MnBi2Se2Te2 (R-3m)

The starting structure is that of MnBi2Te4 (R-3m), with half of the Te replaced by Se in one ordered arrangement.

Method
We optimised the atoms and lattice with plane-wave PBE+D3(BJ) in VASP, keeping the symmetry. We then ran r2SCAN+rVV10 (VASP) on the result. For comparison we relaxed it with the machine-learned potential MACE-MPA-0+D3(BJ).

Computing times, on virtual CPUs of a shared server
Method | k-points | One run
PBE+D3(BJ) (VASP) | 7×7×7 | 3.6 min on 6 CPUs
r2SCAN+rVV10 (VASP) | 7×7×7 | 22 min on 6 CPUs
MACE-MPA-0+D3(BJ) | n/a | under 1 s on 1 CPU
One run is the wall time to compute the 7-atom cell from scratch, at fixed geometry with those k-points, plus any analysis of its bands, orbitals and charges, which differs between methods.

Spin-orbit coupling is left out of the properties listed below, though the crystal holds Bi and Te. The formation energy's elemental references include antiferromagnetic fcc Mn. The spins were started parallel, and another order may lie lower.

Structure
The crystal is trigonal (R-3m). Its primitive cell in POSCAR format:
MnBi2Se2Te2
1.0
2.0883 3.617 0
-2.0883 3.617 0
0 -2.4113 12.9568
Mn Se Te Bi
1 2 2 2
Direct
0 0 0
0.8648 0.8648 0.5943
0.1352 0.1352 0.4057
0.7062 0.7062 0.1185
0.2938 0.2938 0.8815
0.5709 0.5709 0.7128
0.4291 0.4291 0.2872

Properties
Property | Method and value
Band gap (eV) | PBE+D3(BJ) gives 0.47, r2SCAN+rVV10 gives 0.97
Formation energy (eV/atom) | PBE+D3(BJ) gives −0.282, MACE-MPA-0+D3(BJ) gives −0.315
Spin moment per atom (μB) | PBE+D3(BJ) gives 0.71, r2SCAN+rVV10 gives 0.71
Volume per atom (Å³) | PBE+D3(BJ) gives 27.96, MACE-MPA-0+D3(BJ) gives 27.89

In PBE+D3(BJ) the valence edge is mainly Te p and Mn d; the conduction edge is mainly Mn d. All-electron LDA in the program FLEUR disagrees on the band gap, giving 0.19 eV.

Stability
At 0 K, local-orbital LDA in the program CP2K finds no imaginary vibration at the zone centre.